Relaxed structures: P4S5

A uniaxial stress strained P4S5 along [001]. Positive strain is tensile. The atoms and the rest of the lattice relaxed, so that the only stress is the imposed one.

P4S5 (P21/m), -0.75% uniaxial strain along [001], relaxed in r2SCAN+D3(BJ) (VASP):
{"group": "P2_1/m", "cell": {"a": 6.349, "b": 10.885, "c": 6.549, "beta": 115.62}, "sites": [["P", "2e", 0.1284, 0.25, 0.2311], ["P", "2e", 0.2829, 0.75, 0.3327], ["P", "4f", 0.4194, 0.6443, 0.8551], ["S", "2e", 0.3553, 0.25, 0.5837], ["S", "4f", 0.2196, 0.6042, 0.5106], ["S", "4f", 0.2326, 0.1043, 0.0824]]}

P4S5 (P21/m), -0.75% uniaxial strain along [001], relaxed in rev-vdW-DF2 (VASP):
{"group": "P2_1/m", "cell": {"a": 6.311, "b": 10.868, "c": 6.51, "beta": 115.4}, "sites": [["P", "2e", 0.1218, 0.25, 0.2314], ["P", "2e", 0.2794, 0.75, 0.3258], ["P", "4f", 0.417, 0.6428, 0.8575], ["S", "2e", 0.353, 0.25, 0.59], ["S", "4f", 0.2157, 0.6023, 0.508], ["S", "4f", 0.2294, 0.1025, 0.0804]]}

P4S5 (P21/m), +0.75% uniaxial strain along [001], relaxed in r2SCAN+D3(BJ) (VASP):
{"group": "P2_1/m", "cell": {"a": 6.374, "b": 10.809, "c": 6.648, "beta": 116.27}, "sites": [["P", "2e", 0.1328, 0.25, 0.2328], ["P", "2e", 0.2779, 0.75, 0.3311], ["P", "4f", 0.4149, 0.6435, 0.8481], ["S", "2e", 0.3601, 0.25, 0.5831], ["S", "4f", 0.2144, 0.6034, 0.5062], ["S", "4f", 0.2366, 0.1034, 0.0865]]}

P4S5 (P21/m), +0.75% uniaxial strain along [001], relaxed in rev-vdW-DF2 (VASP):
{"group": "P2_1/m", "cell": {"a": 6.336, "b": 10.794, "c": 6.608, "beta": 116.04}, "sites": [["P", "2e", 0.1258, 0.25, 0.2327], ["P", "2e", 0.2751, 0.75, 0.3247], ["P", "4f", 0.4127, 0.6421, 0.8507], ["S", "2e", 0.3572, 0.25, 0.5887], ["S", "4f", 0.2111, 0.6016, 0.5039], ["S", "4f", 0.2331, 0.1016, 0.084]]}

P4S5 (P21/m), +1.5% uniaxial strain along [001], relaxed in r2SCAN+D3(BJ) (VASP):
{"group": "P2_1/m", "cell": {"a": 6.388, "b": 10.771, "c": 6.697, "beta": 116.62}, "sites": [["P", "2e", 0.1356, 0.25, 0.2342], ["P", "2e", 0.2747, 0.75, 0.3296], ["P", "4f", 0.412, 0.6431, 0.8439], ["S", "2e", 0.3632, 0.25, 0.5832], ["S", "4f", 0.2111, 0.603, 0.5033], ["S", "4f", 0.2393, 0.1029, 0.089]]}

P4S5 (P21/m), +1.5% uniaxial strain along [001], relaxed in rev-vdW-DF2 (VASP):
{"group": "P2_1/m", "cell": {"a": 6.35, "b": 10.759, "c": 6.657, "beta": 116.38}, "sites": [["P", "2e", 0.1273, 0.25, 0.2327], ["P", "2e", 0.2734, 0.75, 0.3245], ["P", "4f", 0.4111, 0.6417, 0.8478], ["S", "2e", 0.3587, 0.25, 0.5876], ["S", "4f", 0.2091, 0.6012, 0.5022], ["S", "4f", 0.2345, 0.1012, 0.0853]]}

P4S5 (P21/m), +1.5% uniaxial strain along [001], other dimensions held, relaxed in r2SCAN+D3(BJ) (VASP):
{"group": "P2_1/m", "cell": {"a": 6.378, "b": 10.849, "c": 6.697, "beta": 116.27}, "sites": [["P", "2e", 0.1338, 0.25, 0.2335], ["P", "2e", 0.278, 0.75, 0.3327], ["P", "4f", 0.4137, 0.6438, 0.8459], ["S", "2e", 0.36, 0.25, 0.5813], ["S", "4f", 0.2141, 0.6039, 0.5063], ["S", "4f", 0.2377, 0.1039, 0.0883]]}

P4S5 (P21/m), +1.5% uniaxial strain along [001], other dimensions held, relaxed in rev-vdW-DF2 (VASP):
{"group": "P2_1/m", "cell": {"a": 6.34, "b": 10.833, "c": 6.657, "beta": 116.03}, "sites": [["P", "2e", 0.1264, 0.25, 0.2331], ["P", "2e", 0.2756, 0.75, 0.3268], ["P", "4f", 0.412, 0.6423, 0.849], ["S", "2e", 0.3567, 0.25, 0.5867], ["S", "4f", 0.2112, 0.6021, 0.5045], ["S", "4f", 0.2337, 0.1022, 0.0855]]}
